Relaxed structures: Sr2Pd3ZnGa4

In Sr2Pd3ZnGa4, a fraction x of the Ga atoms was replaced by Al. Every composition used one cell of 20 atoms with 8 of these sites, and the atoms and the lattice relaxed.

Sr2Pd3ZnGa4 (P-4m2), relaxed in r2SCAN:
{"group": "P-4m2", "cell": {"a": 4.396, "c": 10.371}, "sites": [["Ga", "1c", 0.5, 0.5, 0.5], ["Ga", "1d", 0, 0, 0.5], ["Ga", "2g", 0, 0.5, 0.1262], ["Pd", "1a", 0, 0, 0], ["Pd", "2g", 0, 0.5, 0.3731], ["Sr", "2g", 0, 0.5, 0.7513], ["Zn", "1b", 0.5, 0.5, 0]]}

Sr2Pd3ZnGa4 (P-4m2), relaxed in HSE06:
{"group": "P-4m2", "cell": {"a": 4.438, "c": 10.34}, "sites": [["Ga", "1c", 0.5, 0.5, 0.5], ["Ga", "1d", 0, 0, 0.5], ["Ga", "2g", 0, 0.5, 0.1269], ["Pd", "1a", 0, 0, 0], ["Pd", "2g", 0, 0.5, 0.3745], ["Sr", "2g", 0, 0.5, 0.7515], ["Zn", "1b", 0.5, 0.5, 0]]}

Sr2Pd3ZnAlGa3 (Cm), relaxed in PBEsol:
{"group": "Cm", "cell": {"a": 8.695, "b": 8.743, "c": 11.201, "beta": 112.83}, "sites": [["Al", "2a", 0.2478, 0.5, 0.5], ["Al", "2a", 0.3126, 0, 0.122], ["Ga", "2a", 0.2526, 0, 0.5004], ["Ga", "2a", 0.3153, 0.5, 0.1319], ["Ga", "4b", 0.436, 0.251, 0.8728], ["Ga", "4b", 0.4995, 0.2476, 0.4993], ["Pd", "2a", 0.0007, 0, 0.0017], ["Pd", "2a", 0.0012, 0.5, 0.9997], ["Pd", "2a", 0.4356, 0, 0.3672], ["Pd", "2a", 0.4366, 0.5, 0.3768], ["Pd", "4b", 0.3133, 0.2522, 0.627], ["Sr", "2a", 0.1248, 0.5, 0.7523], ["Sr", "2a", 0.1275, 0, 0.753], ["Sr", "4b", 0.1245, 0.2488, 0.2487], ["Zn", "4b", 0.2493, 0.2555, 0.9996]]}

Sr2Pd3ZnAlGa3 (Cm), relaxed in HSE06:
{"group": "Cm", "cell": {"a": 8.862, "b": 8.926, "c": 11.214, "beta": 113.27}, "sites": [["Al", "2a", 0.247, 0.5, 0.4999], ["Al", "2a", 0.3131, 0, 0.1229], ["Ga", "2a", 0.2531, 0, 0.5004], ["Ga", "2a", 0.3149, 0.5, 0.1312], ["Ga", "4b", 0.4361, 0.2511, 0.8729], ["Ga", "4b", 0.4993, 0.2471, 0.4988], ["Pd", "2a", 0.0038, 0, 0.0024], ["Pd", "2a", 0.4373, 0.5, 0.3804], ["Pd", "2a", 0.4374, 0, 0.3691], ["Pd", "2a", 0.499, 0, 0.0005], ["Pd", "4b", 0.3117, 0.2532, 0.6237], ["Sr", "2a", 0.1254, 0.5, 0.7534], ["Sr", "2a", 0.1273, 0, 0.7527], ["Sr", "4b", 0.1242, 0.2487, 0.2482], ["Zn", "4b", 0.2495, 0.2544, 0.9999]]}

Sr2Pd3ZnAl2Ga2 (I212121), relaxed in PBEsol:
{"group": "I2_12_12_1", "cell": {"a": 6.153, "b": 6.172, "c": 20.706}, "sites": [["Al", "4a", 0.245, 0, 0.25], ["Al", "4c", 0, 0.25, 0.4397], ["Ga", "4a", 0.2447, 0.5, 0.25], ["Ga", "4c", 0, 0.25, 0.9334], ["Pd", "4b", 0.25, 0.4963, 0], ["Pd", "4c", 0, 0.25, 0.3164], ["Pd", "4c", 0, 0.25, 0.8111], ["Sr", "4c", 0, 0.25, 0.124], ["Sr", "4c", 0, 0.25, 0.6235], ["Zn", "4b", 0.25, 0.0137, 0]]}

Sr2Pd3ZnAl2Ga2 (I212121), relaxed in HSE06:
{"group": "I2_12_12_1", "cell": {"a": 6.277, "b": 6.307, "c": 20.577}, "sites": [["Al", "4a", 0.2436, 0, 0.25], ["Al", "4c", 0, 0.25, 0.4393], ["Ga", "4a", 0.2429, 0.5, 0.25], ["Ga", "4c", 0, 0.25, 0.9335], ["Pd", "4b", 0.25, 0.4989, 0.5], ["Pd", "4c", 0, 0.25, 0.3153], ["Pd", "4c", 0, 0.25, 0.8087], ["Sr", "4c", 0, 0.25, 0.1233], ["Sr", "4c", 0, 0.25, 0.6236], ["Zn", "4b", 0.25, 0.0119, 0]]}

Sr4Pd6Zn2Al7Ga (I-42m), relaxed in PBEsol:
{"group": "I-42m", "cell": {"a": 6.193, "c": 20.609}, "sites": [["Al", "2a", 0, 0, 0], ["Al", "4c", 0, 0.5, 0], ["Al", "8i", 0.2487, 0.2487, 0.1867], ["Ga", "2b", 0, 0, 0.5], ["Pd", "4e", 0, 0, 0.2505], ["Pd", "8i", 0.2482, 0.2482, 0.0634], ["Sr", "8i", 0.2488, 0.2488, 0.3736], ["Zn", "4d", 0, 0.5, 0.25]]}

Sr4Pd6Zn2Al7Ga (I-42m), relaxed in HSE06:
{"group": "I-42m", "cell": {"a": 6.324, "c": 20.395}, "sites": [["Al", "2a", 0, 0, 0], ["Al", "4c", 0, 0.5, 0], ["Al", "8i", 0.2488, 0.2488, 0.1865], ["Ga", "2b", 0, 0, 0.5], ["Pd", "4e", 0, 0, 0.2504], ["Pd", "8i", 0.2474, 0.2474, 0.0615], ["Sr", "8i", 0.2488, 0.2488, 0.3732], ["Zn", "4d", 0, 0.5, 0.25]]}

Sr2Pd3ZnAl4 (P-4m2), relaxed in r2SCAN:
{"group": "P-4m2", "cell": {"a": 4.408, "c": 10.402}, "sites": [["Al", "1c", 0.5, 0.5, 0.5], ["Al", "1d", 0, 0, 0.5], ["Al", "2g", 0, 0.5, 0.1254], ["Pd", "1a", 0, 0, 0], ["Pd", "2g", 0, 0.5, 0.3739], ["Sr", "2g", 0, 0.5, 0.7542], ["Zn", "1b", 0.5, 0.5, 0]]}

Sr2Pd3ZnAl4 (P-4m2), relaxed in PBEsol:
{"group": "P-4m2", "cell": {"a": 4.373, "c": 10.34}, "sites": [["Al", "1c", 0.5, 0.5, 0.5], ["Al", "1d", 0, 0, 0.5], ["Al", "2g", 0, 0.5, 0.1266], ["Pd", "1a", 0, 0, 0], ["Pd", "2g", 0, 0.5, 0.3733], ["Sr", "2g", 0, 0.5, 0.7541], ["Zn", "1b", 0.5, 0.5, 0]]}

Sr2Pd3ZnAl4 (P-4m2), relaxed in HSE06:
{"group": "P-4m2", "cell": {"a": 4.456, "c": 10.264}, "sites": [["Al", "1c", 0.5, 0.5, 0.5], ["Al", "1d", 0, 0, 0.5], ["Al", "2g", 0, 0.5, 0.1273], ["Pd", "1a", 0, 0, 0], ["Pd", "2g", 0, 0.5, 0.3771], ["Sr", "2g", 0, 0.5, 0.7546], ["Zn", "1b", 0.5, 0.5, 0]]}
